Relaxed structures: AgCuAl

Films of AgCuAl with (11-20) faces were cut to different thicknesses. Each has the bulk's composition, and bare surfaces. The in-plane lattice was held at the bulk's, and all atoms relaxed.

The (11-20) surface of AgCuAl (R3m), 4.3 Å film, relaxed in PBE (VASP):
9
Lattice="6.6346 0.004 0 -1.2389 4.8027 0 0 0 15.8659" pbc="T T F"
Ag 5.985 2.417 6.466
Al 3.458 3.381 6.465
Cu 1.94 1.46 6.733
Ag 0.003 0.005 7.933
Al 4.127 0.935 7.933
Cu 1.323 3.776 7.933
Cu 1.94 1.46 9.133
Ag 5.985 2.417 9.4
Al 3.458 3.381 9.401

The (11-20) surface of AgCuAl (R3m), 5.7 Å film, relaxed in PBE (VASP):
12
Lattice="6.6346 0.004 0 -1.2389 4.8027 0 0 0 17.2988" pbc="T T F"
Ag -0.616 2.412 6.483
Al 3.486 3.339 6.627
Cu 1.889 1.507 6.984
Al 4.131 0.942 7.759
Cu 1.304 3.831 7.796
Ag 5.374 4.789 7.854
Ag 5.993 2.388 9.445
Cu 1.924 1.43 9.502
Al 3.512 3.344 9.539
Cu 1.269 3.909 10.315
Al 4.105 0.938 10.672
Ag 0.003 0.011 10.815

The (11-20) surface of AgCuAl (R3m), 7.2 Å film, relaxed in PBE (VASP):
15
Lattice="6.6346 0.004 0 -1.2389 4.8027 0 0 0 18.7318" pbc="T T F"
Ag 5.969 2.376 6.449
Al 3.508 3.399 6.518
Cu 1.259 4.079 7.224
Cu 1.864 1.73 7.256
Al 4.193 1.044 7.887
Ag 5.33 4.731 7.889
Cu 2.177 0.459 9.366
Ag -0.031 2.472 9.366
Al 2.79 3.211 9.366
Al 4.193 1.044 10.845
Ag 5.33 4.731 10.843
Cu 1.864 1.73 11.476
Cu 1.259 4.079 11.507
Al 3.508 3.399 12.214
Ag 5.969 2.376 12.283
